Relaxed structures: Si5Ge3

The amount of In in Si5Ge3 was varied, by putting it in place of one Si atom (next to 4 Si) in cells of 32, 16 and 8 atoms. In each cell the atoms and the lattice relaxed.

Si5Ge3 (P-43m), relaxed in rSCAN (GPAW):
{"group": "P-43m", "cell": {"a": 5.524}, "sites": [["Ge", "3d", 0, 0, 0.5], ["Si", "1b", 0.5, 0.5, 0.5], ["Si", "4e", 0.2527, 0.2527, 0.7473]]}

In substituting for Si (next to 4 Si) in Si5Ge3 (P-43m), 5% In, relaxed in r2SCAN (VASP):
{"group": "I-43m", "cell": {"a": 11.103}, "sites": [["Ge", "24g", 0.0011, 0.2523, 0.2523], ["In", "2a", 0, 0, 0], ["Si", "6b", 0, 0, 0.5], ["Si", "8c", 0.1318, 0.1318, 0.1318], ["Si", "24g", 0.1221, 0.1221, 0.6241]]}

In substituting for Si (next to 4 Si) in Si5Ge3 (P-43m), 5% In, relaxed in PBEsol (GPAW):
{"group": "I-43m", "cell": {"a": 11.118}, "sites": [["Ge", "24g", 0.0011, 0.2524, 0.2524], ["In", "2a", 0, 0, 0], ["Si", "6b", 0, 0, 0.5], ["Si", "8c", 0.1313, 0.1313, 0.1313], ["Si", "24g", 0.1219, 0.1219, 0.6241]]}

In substituting for Si (next to 4 Si) in Si5Ge3 (P-43m), 10% In, relaxed in r2SCAN (VASP):
{"group": "F-43m", "cell": {"a": 11.184}, "sites": [["Ge", "24f", 0, 0, 0.2507], ["In", "4d", 0.25, 0.25, 0.75], ["Si", "4c", 0.25, 0.25, 0.25], ["Si", "16e", 0.1205, 0.1205, 0.6205], ["Si", "16e", 0.1265, 0.1265, 0.1265]]}

In substituting for Si (next to 4 Si) in Si5Ge3 (P-43m), 10% In, relaxed in PBEsol (GPAW):
{"group": "F-43m", "cell": {"a": 11.194}, "sites": [["Ge", "24f", 0, 0, 0.2506], ["In", "4d", 0.25, 0.25, 0.75], ["Si", "4c", 0.25, 0.25, 0.25], ["Si", "16e", 0.1209, 0.1209, 0.6209], ["Si", "16e", 0.1266, 0.1266, 0.1266]]}

In substituting for Si (next to 4 Si) in Si5Ge3 (P-43m), 20% In, spin-polarized, relaxed in r2SCAN (VASP):
{"group": "P-43m", "cell": {"a": 5.669}, "sites": [["Ge", "3d", 0, 0, 0.5], ["In", "1b", 0.5, 0.5, 0.5], ["Si", "4e", 0.2413, 0.2413, 0.7587]]}

In substituting for Si (next to 4 Si) in Si5Ge3 (P-43m), 20% In, spin-polarized, relaxed in PBEsol (GPAW):
{"group": "P-43m", "cell": {"a": 5.668}, "sites": [["Ge", "3d", 0, 0, 0.5], ["In", "1b", 0.5, 0.5, 0.5], ["Si", "4e", 0.242, 0.242, 0.758]]}

In substituting for Si (next to 4 Si) in Si5Ge3 (P-43m), 20% In, spin-polarized, relaxed in PBE (Quantum ESPRESSO):
{"group": "P-43m", "cell": {"a": 5.722}, "sites": [["Ge", "3d", 0, 0, 0.5], ["In", "1b", 0.5, 0.5, 0.5], ["Si", "4e", 0.2413, 0.2413, 0.7587]]}

In substituting for Si (next to 4 Si) in Si5Ge3 (P-43m), 20% In, spin-polarized, relaxed in rSCAN (GPAW):
{"group": "P-43m", "cell": {"a": 5.673}, "sites": [["Ge", "3d", 0, 0, 0.5], ["In", "1b", 0.5, 0.5, 0.5], ["Si", "4e", 0.2416, 0.2416, 0.7584]]}
